Crystal record: Ta2WCN2 (Amm2)

The starting structure is that of TaN (P-6m2), with 1/3 of the N replaced by C and 1/3 of the Ta replaced by W in one ordered arrangement.

How was it computed?
Structure relaxed by PBEsol in the program VASP. Relaxed separately: the machine-learned potential PET-MAD-S 1.6.

Computing times, on virtual CPUs of a shared server
Method | k-points | One run
PBEsol (VASP) | 13×12×12 | 3.9 min on 1 CPU
PET-MAD-S 1.6 | n/a | under 1 s on 1 CPU
One run is the wall time to compute the 6-atom cell from scratch, at fixed geometry with those k-points, plus any analysis of its bands, orbitals and charges, which differs between methods.

The density of states is a broadened average over interpolated bands, and can be 20% or more from the value at the Fermi level itself. The formation energy's elemental references include diamond-cubic C.

Where are the atoms?
{"space_group": "Amm2 (No. 38)", "abc_angstrom": [2.856, 2.924, 15.168], "angles": [90, 90, 90], "sites": [["C", "2a", 0, 0, 0.7795], ["N", "2a", 0, 0, 0.4442], ["N", "2a", 0, 0, 0.11], ["Ta", "2b", 0.5, 0, 0.9991], ["Ta", "2b", 0.5, 0, 0.667], ["W", "2b", 0.5, 0, 0.3335]]}

What does the calculation predict?
Property | PBEsol | PET-MAD-S 1.6
Formation energy (eV/atom) | −0.955 | −0.906
Volume per atom (Å³) | 10.56 | 10.70
Bulk modulus (GPa) | n/a | 286
Density of states at E_F (states/eV per atom) | 0.09 | n/a

It has no band gap in PBEsol, and the states at the Fermi level are mainly Ta d and W d.

What is known of its stability?
At 0 K, PET-MAD-S 1.6 finds no imaginary vibration in a supercell of 24 atoms.